Relaxed structures: GaP

Biaxial strain was applied to GaP in the (001) plane. Positive strain is tensile. The atoms and the rest of the lattice relaxed, so that the only stress is the imposed one.

GaP (F-43m), relaxed in revTPSS (VASP):
{"group": "F-43m", "cell": {"a": 5.458}, "sites": [["Ga", "4a", 0, 0, 0], ["P", "4d", 0.25, 0.25, 0.75]]}

GaP (F-43m), -0.8% biaxial strain in the (001) plane, relaxed in PBEsol (VASP):
{"group": "I-4m2", "cell": {"a": 3.813, "c": 5.474}, "sites": [["Ga", "2a", 0, 0, 0], ["P", "2d", 0, 0.5, 0.75]]}

GaP (F-43m), -0.8% biaxial strain in the (001) plane, relaxed in PBE (ABINIT):
{"group": "I-4m2", "cell": {"a": 3.864, "c": 5.545}, "sites": [["Ga", "2a", 0, 0, 0], ["P", "2d", 0, 0.5, 0.75]]}

GaP (F-43m), -0.8% biaxial strain in the (001) plane, relaxed in revTPSS (VASP):
{"group": "I-4m2", "cell": {"a": 3.829, "c": 5.497}, "sites": [["Ga", "2a", 0, 0, 0], ["P", "2d", 0, 0.5, 0.75]]}

GaP (F-43m), +0.8% biaxial strain in the (001) plane, relaxed in PBEsol (VASP):
{"group": "I-4m2", "cell": {"a": 3.874, "c": 5.396}, "sites": [["Ga", "2a", 0, 0, 0], ["P", "2d", 0, 0.5, 0.75]]}

GaP (F-43m), +0.8% biaxial strain in the (001) plane, relaxed in revTPSS (VASP):
{"group": "I-4m2", "cell": {"a": 3.891, "c": 5.419}, "sites": [["Ga", "2a", 0, 0, 0], ["P", "2c", 0, 0.5, 0.25]]}

GaP (F-43m), +1.6% biaxial strain in the (001) plane, relaxed in PBEsol (VASP):
{"group": "I-4m2", "cell": {"a": 3.905, "c": 5.357}, "sites": [["Ga", "2a", 0, 0, 0], ["P", "2d", 0, 0.5, 0.75]]}

GaP (F-43m), +1.6% biaxial strain in the (001) plane, relaxed in revTPSS (VASP):
{"group": "I-4m2", "cell": {"a": 3.922, "c": 5.379}, "sites": [["Ga", "2a", 0, 0, 0], ["P", "2c", 0, 0.5, 0.25]]}

GaP (F-43m), +1.6% biaxial strain in the (001) plane, other dimensions held, relaxed in PBEsol (VASP):
{"group": "I-4m2", "cell": {"a": 3.905, "c": 5.435}, "sites": [["Ga", "2a", 0, 0, 0], ["P", "2d", 0, 0.5, 0.75]]}

GaP (F-43m), +1.6% biaxial strain in the (001) plane, other dimensions held, relaxed in PBE (ABINIT):
{"group": "I-4m2", "cell": {"a": 3.958, "c": 5.509}, "sites": [["Ga", "2a", 0, 0, 0], ["P", "2c", 0, 0.5, 0.25]]}

GaP (F-43m), +1.6% biaxial strain in the (001) plane, other dimensions held, relaxed in revTPSS (VASP):
{"group": "I-4m2", "cell": {"a": 3.922, "c": 5.459}, "sites": [["Ga", "2a", 0, 0, 0], ["P", "2c", 0, 0.5, 0.25]]}
